Computed properties of In3GaSb4 (I-42m)

The starting structure is a calculated one from the Alexandria database (agm006085183).

Method
We optimised the atoms and lattice with plane-wave r2SCAN in our DFT code, keeping the symmetry. We then ran the hybrid HSE06 (our DFT code) on the result.

Computing times, on virtual CPUs of a shared AMD EPYC server
Method | k-points | One run
r2SCAN (our DFT code) | 9×9×9 | 3.6 min on 1 CPU
SCAN (VASP) | 9×9×9 | not given
HSEsol+SOC (our DFT code) | 5×5×5 | 3.1 min on 16 CPUs
HSE06 (our DFT code) | 9×9×9 | 98 s on 16 CPUs
One run is the wall time to compute the 8-atom cell from scratch, at fixed geometry with those k-points, plus any analysis of its bands, orbitals and charges, which differs between methods.

Spin-orbit coupling is left out of the properties listed below, though the crystal holds Sb. For the thermal conductivity, force constants were fitted to randomly displaced supercells, with k-meshes of their own, for the phonons' Boltzmann equation with three-phonon, four-phonon and isotope scattering. The crystal is perfect, ordered and at its 0 K volume, and conduction and scattering by electrons are left out. With r2SCAN or PBEsol, half of about 90 measured crystals came within a fifth and nine in ten within a factor of 2, not counting the softest and most anharmonic, for which no value is given. Where a gap was too narrow for Born charges, long-range dipole forces are left out, which in tests changed a value by up to about 10%. A random alloy can conduct several times less than an ordered one, and tens of times less if its masses differ widely. A learned potential lacks long-range dipole forces, and is typically 10 to 25% from DFT.

Structure
The crystal is tetragonal (I-42m). Its primitive cell in POSCAR format:
In3GaSb4
1.0
-3.2256 3.2256 6.4441
3.2256 -3.2256 6.4441
3.2256 3.2256 -6.4441
Ga In Sb
1 3 4
Direct
0.5 0.5 0
0 0 0
0.25 0.75 0.5
0.75 0.25 0.5
0.1409 0.6179 0
0.3821 0.3821 0.523
0.6179 0.1409 0
0.8591 0.8591 0.477

Properties
Property | r2SCAN | HSE06
Band gap (eV) | 0.07 | 0.31
Formation energy (eV/atom) | −0.236 | n/a
Volume per atom (Å³) | 33.52 | n/a
Mean lattice thermal conductivity at 300 K (W/(m K)) | 12.4 | n/a

The r2SCAN gap is so narrow that the bands may be crossed or inverted. SOGGA11 in the program VASP disagrees on the formation energy, giving 0.037 eV/atom. The machine-learned potential PET-OMat-S disagrees on the mean lattice thermal conductivity at 300 K, giving 8.3 W/(m K). r2SCAN+D3(BJ)-ATM in our DFT code has no result, as its electronic state failed the program's own checks.

Stability
At 0 K, r2SCAN finds no imaginary vibration at the zone centre.